CsRbZrCl6 (F-43m)

This crystal was modelled from Rb2SnCl6 (Fm-3m) by replacing 50% of the Rb by Cs in an ordered pattern, then replacing Sn by Zr.

Method
We optimised the atoms and lattice with plane-wave PBEsol in VASP, keeping the symmetry. We then ran rSCAN (VASP) on the result. For comparison we relaxed it with the machine-learned potential SevenNet-0.

Computing times, on virtual CPUs of a shared server
Method | k-points | One run
PBEsol (VASP) | 5×5×5 | 2.5 min on 1 CPU
rSCAN (VASP) | 5×5×5 | 7.1 min on 1 CPU
SevenNet-0 | n/a | under 1 s on 1 CPU
One run is the wall time to compute the 9-atom cell from scratch, at fixed geometry with those k-points, plus any analysis of its bands, orbitals and charges, which differs between methods.

Structure
data_CsRbZrCl6
_symmetry_space_group_name_H-M 'F-43m'
_symmetry_Int_Tables_number 216
_cell_length_a 10.236
_cell_length_b 10.236
_cell_length_c 10.236
_cell_angle_alpha 90
_cell_angle_beta 90
_cell_angle_gamma 90
loop_
_atom_site_label
_atom_site_fract_x
_atom_site_fract_y
_atom_site_fract_z
Cl1 0 0 0.2403
Cs1 0.25 0.25 0.75
Rb1 0.25 0.25 0.25
Zr1 0 0 0

Zr has 6 Cl at 2.46 Å.

Stability
At 0 K, local-orbital LDA in the program CP2K finds no imaginary vibration at the zone centre.

Properties
Property | Method and value
Band gap (eV) | PBEsol gives 3.59, rSCAN gives 4.06
Formation energy (eV/atom) | PBEsol gives −2.043, SevenNet-0 gives −2.056
Volume per atom (Å³) | PBEsol gives 29.79, SevenNet-0 gives 33.22
Bulk modulus (GPa) | SevenNet-0 gives 9
Highest TO phonon at Γ (cm⁻¹) | SevenNet-0 gives 306

In PBEsol the gap is nearly direct; the valence edge is mainly Cl p; the conduction edge is mainly Zr d. Local-orbital LDA in the program CP2K disagrees on the volume per atom, giving 27.12 Å³.